Relaxed structures: MnTe

In MnTe, every Mn atom was replaced by Cr, Fe, Zn or Cd. Each began in the structure of MnTe, and the atoms and the lattice relaxed within its symmetry.

CrTe (P63/mmc), spin-polarized, not the ground state, relaxed in PBE (VASP):
{"group": "P6_3/mmc", "cell": {"a": 4.121, "c": 6.027}, "sites": [["Cr", "2a", 0, 0, 0], ["Te", "2c", "1/3", "2/3", 0.25]]}

ZnTe (P63/mmc), unstable to distortion according to a learned potential, relaxed in PBE (VASP):
{"group": "P6_3/mmc", "cell": {"a": 4.088, "c": 6.703}, "sites": [["Te", "2c", "1/3", "2/3", 0.25], ["Zn", "2a", 0, 0, 0]]}
